BaCaSe6 (Amm2)

This crystal was modelled from BaSe3 (Cmcm) by replacing 50% of the Ba by Ca in an ordered pattern.

How was it computed?
The geometry is from r2SCAN (our DFT code, 500 eV cutoff) under symmetry constraints. Values from the hybrid HSE06 (VASP), PBEsol (our DFT code) and the machine-learned potential PET-OMat-S+D3(BJ) follow a separate relaxation.

Computing times, on virtual CPUs of a shared AMD EPYC server
Method | k-points | One run
r2SCAN (our DFT code) | 4×4×4 | 70 s on 1 CPU
r2SCAN (GPAW) | 4×4×4 | not given
PBEsol (our DFT code) | 4×4×4 | 34 s on 1 CPU
r2SCAN+rVV10 (VASP) | 4×4×4 | not given
TM (VASP) | 4×4×4 | not given
HSE12s (our DFT code) | 3×3×3 | 98 s on 1 CPU
HSE06 (VASP) | 3×3×3 | not given
PET-OMat-S+D3(BJ) | n/a | under 1 s on 1 CPU
One run is the wall time to compute the 8-atom cell from scratch, at fixed geometry with those k-points, plus any analysis of its bands, orbitals and charges, which differs between methods. Semilocal runs correct the energies, forces and stresses of HSE12s (our DFT code) and HSE06 (VASP) for a coarse k-mesh, and a single run's time leaves them out.

A machine-learned potential finds that this structure, once disturbed, distorts and gains at least 76 meV per atom. The HSE06 k-mesh is coarse, which can put its gap about 0.1 eV off.

What does the calculation predict?
Property | r2SCAN | HSE06 | PBEsol | PET-OMat-S+D3(BJ)
Band gap (eV) | 0.28 | 1.01 | 0.00 | n/a
Formation energy (eV/atom) | −1.045 | −1.012 | −0.892 | −0.878
Volume per atom (Å³) | 31.40 | 31.56 | 29.38 | 29.70
Harmonic-mean electron mass (m_e) | n/a | 0.300 | n/a | n/a
Harmonic-mean hole mass (m_e) | n/a | 0.49 | n/a | n/a

The r2SCAN gap is so narrow that the bands may be crossed or inverted.

What is known of its stability?
At 0 K, r2SCAN finds it unstable, with imaginary vibration at the zone centre (down to 60i cm⁻¹).

Where are the atoms?
{"space_group": "Amm2 (No. 38)", "abc_angstrom": [5.744, 8.245, 10.609], "angles": [90, 90, 90], "sites": [["Se", "2a", 0, 0, 0.2833], ["Se", "2b", 0.5, 0, 0.727], ["Se", "4d", 0, 0.2172, 0.1363], ["Se", "4e", 0.5, 0.2845, 0.3731], ["Ca", "2a", 0, 0, 0.828], ["Ba", "2b", 0.5, 0, 0.1429]]}